Crystal record: FePdNi3 (P-1)

The starting structure is a calculated one from the Alexandria database (agm003712520).

We optimised the atoms and lattice with plane-wave r2SCAN in VASP, keeping the symmetry. For comparison we relaxed it with PBEsol (VASP) and the machine-learned potential PET-OMat-S.

Computing times, on virtual CPUs of a shared Intel Xeon server
Method | k-points | One run
r2SCAN (VASP) | 8×7×6 | not given
PBEsol (VASP) | 8×7×6 | not given
r2SCAN-L (VASP) | 8×7×6 | not given
PET-OMat-S | n/a | under 1 s on 1 CPU
PBEsol+DMFT (w2dynamics) | 8×8×6 | 24 min on 16 CPUs
One run is the wall time to compute the 10-atom cell from scratch, at fixed geometry with those k-points, plus any analysis of its bands, orbitals and charges, which differs between methods. DMFT's k-points and times are for primitive cells, which can have fewer atoms, and one run covers its bands and all the iterations of its loop.

r2SCAN tends to overstate a metal's moments. The spins were started parallel, and another order may lie lower.

data_FePdNi3
_symmetry_space_group_name_H-M 'P-1'
_symmetry_Int_Tables_number 2
_cell_length_a 4.412
_cell_length_b 5.175
_cell_length_c 5.645
_cell_angle_alpha 76.79
_cell_angle_beta 75.8
_cell_angle_gamma 73.36
loop_
_atom_site_label
_atom_site_fract_x
_atom_site_fract_y
_atom_site_fract_z
Fe1 0.2188 0.2932 0.5866
Ni1 0.801 0.2019 0.4089
Ni2 0.404 0.5943 0.2105
Ni3 0.4065 0.0941 0.2102
Pd1 0 0 0
Pd2 0 0.5 0

Property | Method and value
Formation energy (eV/atom) | r2SCAN gives −0.049, PBEsol gives −0.020, PET-OMat-S gives −0.029
Spin moment per atom (μB) | r2SCAN gives 1.10, PBEsol gives 1.00
Volume per atom (Å³) | r2SCAN gives 11.80, PBEsol gives 11.50, PET-OMat-S gives 11.98
Bulk modulus (GPa) | PET-OMat-S gives 175

It has no band gap in r2SCAN, and the states at the Fermi level are mainly Ni d. r2SCAN in the program GPAW has no result, as it didn't converge within the allowed steps. Dynamical mean-field theory (PBEsol+DMFT in w2dynamics; U = 6.6 eV and J = 0.82 eV on Fe d; U = 8.5 eV and J = 0.93 eV on Ni d; U = 5.1 eV and J = 0.7 eV on Pd d) describes the paramagnet at 600 K. Such results depend on U and J. The paramagnet is a bad metal, in which d electrons of Fe scatter too strongly to form quasiparticles, so it has no mass enhancement. It has unscreened d moments of up to 2.6 μB.

At 0 K, PET-OMat-S finds no imaginary vibration in a supercell of 80 atoms.